Tetragonal RhPt5Pd4 from first principles

The starting structure is a calculated one from the Alexandria database (agm003639140).

Method
Our DFT code relaxed the cell in r2SCAN, with our DFT code's soft PAW datasets, plane waves to 500 eV, Gaussian smearing of 0.1 eV. That geometry also served for the hybrid HSE06 (our DFT code) and r2SCAN+SOC (our DFT code). A copy was also relaxed with PBEsol (our DFT code).

Computing times, on virtual CPUs of a shared AMD EPYC server
Method | k-points | One run
r2SCAN (our DFT code) | 13×13×2 | 1.8 min on 1 CPU
r2SCAN (VASP) | 13×13×2 | not given
PBEsol (our DFT code) | 13×13×2 | 66 s on 1 CPU
r2SCAN+SOC (our DFT code) | 13×13×2 | 2 min on 2 CPUs
HSE06 (our DFT code) | 12×12×2 | 93 s on 8 CPUs
One run is the wall time to compute the 10-atom cell from scratch, at fixed geometry with those k-points, plus any analysis of its bands, orbitals and charges, which differs between methods.

HSE06 tends to make a metal's bands too wide and its moments too large, so a GGA is often nearer to measurement. The density of states is a broadened average over interpolated bands, and can be 20% or more from the value at the Fermi level itself. The k-mesh alone can make changes of about 3% in the density of states, so its trend here is hardly resolved.

Properties
Formation energy (eV/atom): r2SCAN gives −0.032, PBEsol gives −0.027
Volume per atom (Å³): r2SCAN gives 14.95, PBEsol gives 14.65
Bulk modulus (GPa): PBEsol gives 255
Density of states at E_F (states/eV per atom): r2SCAN gives 1.74, HSE06 gives 1.18, PBEsol gives 1.81, r2SCAN+SOC gives 1.55
Shear modulus (GPa): PBEsol gives 76
Debye temperature from elasticity (K): PBEsol gives 289
Highest phonon at Γ (cm⁻¹): PBEsol gives 220

It has no band gap in r2SCAN, and the states at the Fermi level are mainly Pt d and Pd d. It has none in HSE06 either. The machine-learned potential PET-MAD-S 1.6 disagrees on the shear modulus, giving 50 GPa.

Stability
At 0 K, PBEsol finds no imaginary vibration at the zone centre.

Structure
The crystal is tetragonal (P4/mmm). Its primitive cell in POSCAR format:
RhPt5Pd4
1.0
2.7622 0 0
0 2.7622 0
0 0 19.5957
Rh Pd Pt
1 4 5
Direct
0 0 0
0 0 0.1977
0 0 0.8023
0 0 0.3995
0 0 0.6005
0.5 0.5 0.5
0.5 0.5 0.0964
0.5 0.5 0.9036
0.5 0.5 0.2989
0.5 0.5 0.7011